Relaxed structures from a DFT study of SnO2 (P42/mnm) with Bi on 2.08% of the Sn sites (5.7×10²⁰ cm⁻³); periodic array of neutral dopants, at the undoped r2SCAN lattice

They can include metastable forms, forms that only their symmetry keeps from distorting, and reference structures, such as a clean host or a free molecule. Many lattices were held, and may come from another functional.

A doped cell (1 Bi, 96 O and 47 Sn atoms, net moment 0.9 μB), relaxed in r2SCAN on the undoped crystal's lattice:
144
Lattice="-9.5187 9.5187 0 -9.5187 -9.5187 0 9.5187 0 9.6027" pbc="T T T"
O -7.996 -7.996 0
O -10.96 -6.239 0
O -6.197 -6.197 0
Sn -9.516 -4.765 0
Sn -4.759 -4.759 0
O -12.826 -3.307 0
O -8.06 -3.31 0
O -3.322 -3.322 0
O -10.975 -1.456 0
O -6.209 -1.459 0
O -1.523 -1.523 0
O -15.758 -1.441 0
Sn -14.284 0.003 0
Sn -9.519 0 0
Sn -4.754 -0.003 0
Bi 0 0 0
O -3.28 1.441 0
O -12.829 1.459 0
O -8.062 1.456 0
O -10.978 3.31 0
O -6.211 3.307 0
Sn -9.522 4.765 0
Sn -4.759 4.759 0
O -8.078 6.239 0
Sn -7.111 -7.111 1.619
O -8.591 -5.681 1.606
O -10.448 -3.841 1.596
O -5.683 -3.836 1.607
Sn -11.9 -2.382 1.597
Sn -7.135 -2.383 1.598
Sn -2.408 -2.408 1.619
O -13.359 -0.929 1.596
O -8.591 -0.928 1.59
O -3.838 -0.928 1.606
O -15.199 0.928 1.606
O -10.446 0.928 1.59
O -5.678 0.929 1.596
Sn -11.902 2.383 1.598
Sn -7.137 2.382 1.597
Sn -2.398 2.398 1.614
O -13.355 3.836 1.607
O -8.589 3.841 1.596
O -3.841 3.841 1.599
O -10.447 5.681 1.606
O -5.678 5.678 1.599
Sn -7.121 7.121 1.614
O -0.956 0.956 1.717
O -8.563 8.563 1.717
O -6.208 -6.208 3.219
Sn -9.521 -4.757 3.202
Sn -4.759 -4.759 3.204
O -8.062 -3.307 3.196
O -3.31 -3.31 3.219
O -10.974 -1.455 3.19
O -6.212 -1.456 3.196
O -1.461 -1.461 3.208
Sn -14.276 -0.002 3.202
Sn -9.519 0 3.176
Sn -4.762 0.002 3.202
O -12.826 1.456 3.196
O -8.064 1.455 3.19
O -3.325 1.472 3.214
O 1.461 1.461 3.208
O -10.975 3.307 3.196
O -6.214 3.305 3.198
O -1.472 3.325 3.214
Sn -9.516 4.757 3.202
Sn -4.759 4.759 3.207
O -8.047 6.193 3.214
O -3.305 6.214 3.198
O -6.193 8.047 3.214
Sn 0 0 3.258
Sn -2.383 -7.136 4.794
O -3.836 -5.683 4.8
O -10.438 -3.828 4.802
O -5.683 -3.836 4.8
O -0.919 -3.828 4.801
Sn -11.895 -2.376 4.792
Sn -7.136 -2.383 4.794
Sn -2.376 -2.376 4.81
Sn 2.383 -2.383 4.809
O -13.347 -0.919 4.802
O -8.591 -0.928 4.767
O -3.828 -0.919 4.801
O 0.928 -0.928 4.836
O -10.447 0.928 4.767
O -5.69 0.919 4.802
O -0.928 0.928 4.836
O 3.828 0.919 4.801
Sn -7.142 2.376 4.792
Sn -2.383 2.383 4.809
Sn 2.376 2.376 4.81
O -8.599 3.828 4.802
O -3.836 3.836 4.802
O 0.919 3.828 4.801
O -5.683 5.683 4.802
Sn -9.519 0 6.344
O -3.325 -8.047 6.389
O -6.214 -6.214 6.404
O -1.472 -6.193 6.389
Sn -4.759 -4.759 6.395
Sn -0.002 -4.757 6.4
O -8.047 -3.325 6.389
O -3.305 -3.305 6.404
O 1.456 -3.307 6.406
O -10.98 -1.461 6.395
O -6.193 -1.472 6.389
O -1.455 -1.455 6.413
O 3.307 -1.456 6.406
Sn -4.757 -0.002 6.4
Sn 0 0 6.426
Sn 4.757 0.002 6.4
O -8.058 1.461 6.395
O -3.307 1.456 6.406
O 1.455 1.455 6.413
O -6.208 3.31 6.384
O -1.456 3.307 6.406
Sn -4.759 4.759 6.398
Sn 0.002 4.757 6.4
O -3.31 6.208 6.384
O -0.956 -8.563 7.886
O -8.563 -0.956 7.886
Sn -2.398 -7.121 7.989
O -3.841 -5.678 8.004
O 0.928 -5.681 7.996
O -5.678 -3.841 8.004
O -0.929 -3.841 8.007
O 3.836 -3.836 7.996
Sn -7.121 -2.398 7.989
Sn -2.382 -2.382 8.006
Sn 2.383 -2.383 8.004
O -3.841 -0.929 8.007
O 0.928 -0.928 8.013
O 5.681 -0.928 7.996
O -5.681 0.928 7.996
O -0.928 0.928 8.013
O 3.841 0.929 8.007
Sn -7.111 2.408 7.983
Sn -2.383 2.383 8.004
Sn 2.382 2.382 8.006
O -3.836 3.836 7.996
O 0.929 3.841 8.007
O -0.928 5.681 7.996
Sn -2.408 7.111 7.983
